Tetragonal Rb2RuClBr5 from first principles

This crystal was built from Cs2IrClBr5 (I4mm) by replacing Ir by Ru, then replacing Cs by Rb.

How was it computed?
We optimised the atoms and lattice with plane-wave PBEsol in our DFT code, keeping the symmetry. For comparison we relaxed it with the machine-learned potential PET-OMat-S and r2SCAN (our DFT code).

Computing times, on virtual CPUs of a shared AMD EPYC server
Method | k-points | One run
PBEsol (our DFT code) | 6×6×6 | 69 s on 1 CPU
r2SCAN (our DFT code) | 6×6×6 | 78 s on 1 CPU
mBEEF (VASP) | 6×6×6 | not given
HSE06 (our DFT code) | 6×6×6 | 2.5 min on 12 CPUs
PET-OMat-S | n/a | under 1 s on 1 CPU
PBEsol+DMFT (w2dynamics) | 6×6×6 | not given
One run is the wall time to compute the 9-atom cell from scratch, at fixed geometry with those k-points, plus any analysis of its bands, orbitals and charges, which differs between methods. DMFT's k-points and times are for primitive cells, which can have fewer atoms, and one run covers its bands and all the iterations of its loop.

The formation energy's elemental references include the Br2 molecule. The density of states is a broadened average over interpolated bands, and can be 20% or more from the value at the Fermi level itself. Bulk Rb2RuClBr5 was computed with parallel spins. At its relaxed geometry under PBEsol, the lower of two antiparallel starts ends within 15 meV per magnetic atom, so the true order is left open.

Where are the atoms?
data_Rb2RuClBr5
_symmetry_space_group_name_H-M 'I4mm'
_symmetry_Int_Tables_number 107
_cell_length_a 7.237
_cell_length_b 7.237
_cell_length_c 10.228
_cell_angle_alpha 90
_cell_angle_beta 90
_cell_angle_gamma 90
loop_
_atom_site_label
_atom_site_fract_x
_atom_site_fract_y
_atom_site_fract_z
Cl1 0 0 0.4783
Br1 0 0 0.0098
Br2 0.2416 0.2416 0.2503
Rb1 0 0.5 0.0001
Ru1 0 0 0.2507

What does the calculation predict?
Property | PBEsol | PET-OMat-S | r2SCAN
Band gap (eV) | 0.00 | n/a | 0.19
Formation energy (eV/atom) | −1.147 | −1.165 | −1.332
Spin moment per atom (μB) | 0.22 | n/a | 0.22
Volume per atom (Å³) | 29.76 | 33.45 | 31.70
Bulk modulus (GPa) | 14 | 10 | n/a
Density of states at E_F (states/eV per atom) | 0.61 | n/a | n/a

It has no band gap in PBEsol, and the states at the Fermi level are mainly Ru d. Dynamical mean-field theory (PBEsol+DMFT in w2dynamics; U = 4.8 eV and J = 0.62 eV on Ru d; a static U of 3 eV on Br p and 4 eV on Cl p) describes the paramagnet at 600 K. Such results depend on U and J, and a gap is typically 0.6 eV off. The paramagnet is an insulator, whose states are 69% Ru d just below the gap and 77% just above. It has a gap of about 0.4 eV and unscreened d moments of up to 1.7 μB.

What is known of its stability?
At 0 K, PBEsol finds no imaginary vibration at the zone centre, though r2SCAN finds it unstable, with imaginary vibration at the zone centre (down to 41i cm⁻¹).